Relaxed structures: Tl3PBr6

In Tl3PBr6 at 1 GPa, every Tl atom was replaced by Na, K or Rb. Each began in the structure of Tl3PBr6, and the atoms and the lattice relaxed at 1 GPa within its symmetry.

Na3PBr6 (Fm-3m), at 1 GPa, relaxed in PBE (GPAW):
{"group": "Fm-3m", "cell": {"a": 10.655}, "sites": [["Br", "24e", 0, 0, 0.2388], ["Na", "4b", 0, 0, 0.5], ["Na", "8c", 0.25, 0.25, 0.25], ["P", "4a", 0, 0, 0]]}

K3PBr6 (Fm-3m), at 1 GPa, relaxed in PBE (GPAW):
{"group": "Fm-3m", "cell": {"a": 11.154}, "sites": [["Br", "24e", 0, 0, 0.2291], ["K", "4b", 0, 0, 0.5], ["K", "8c", 0.25, 0.25, 0.25], ["P", "4a", 0, 0, 0]]}

Rb3PBr6 (Fm-3m), at 1 GPa, relaxed in PBE (GPAW):
{"group": "Fm-3m", "cell": {"a": 11.416}, "sites": [["Br", "24e", 0, 0, 0.2243], ["P", "4a", 0, 0, 0], ["Rb", "4b", 0, 0, 0.5], ["Rb", "8c", 0.25, 0.25, 0.25]]}
